Computed properties of BaSr2HfTi2O9 (P-3m1)

BaSr2HfTi2O9 was derived from Ba3HfTi2O9 (P-3m1; itself made from BaTiO3 by substitution) by replacing 66.7% of the Ba by Sr in an ordered pattern.

Structure relaxed by PBE in the program VASP. Relaxed separately: the machine-learned potential SevenNet-l3i5.

Computing times, on virtual CPUs of a shared server
Method | k-points | One run
PBE (VASP) | 6×6×4 | 5.6 min on 1 CPU
SevenNet-l3i5 | n/a | 1.3 s on 1 CPU
One run is the wall time to compute the 15-atom cell from scratch, at fixed geometry with those k-points, plus any analysis of its bands, orbitals and charges, which differs between methods.

Trigonal, P-3m1 (No. 164), with a = 5.701 Å, c = 6.981 Å
O 3e (0, 1/2, 0), 6i (0.1720, 0.3440, 0.330)
Ti 2d (1/3, 2/3, 0.164)
Sr 2d (2/3, 1/3, 0.328)
Ba 1a (0, 0, 0)
Hf 1b (0, 0, 1/2)

Hf has 6 O at 2.07 Å; Ti has 6 O at 1.97 to 2.01 Å.

Band gap (eV): PBE gives 2.17
Formation energy (eV/atom): PBE gives −3.219, SevenNet-l3i5 gives −3.196
Volume per atom (Å³): PBE gives 13.10, SevenNet-l3i5 gives 13.16
Bulk modulus (GPa): SevenNet-l3i5 gives 162
Mean electronic permittivity: PBE gives 5.64

In PBE the gap is indirect; the valence edge is mainly O p; the conduction edge is mainly Ti d.

At 0 K, PBE finds it unstable, with imaginary vibration at the zone centre (down to 53i cm⁻¹).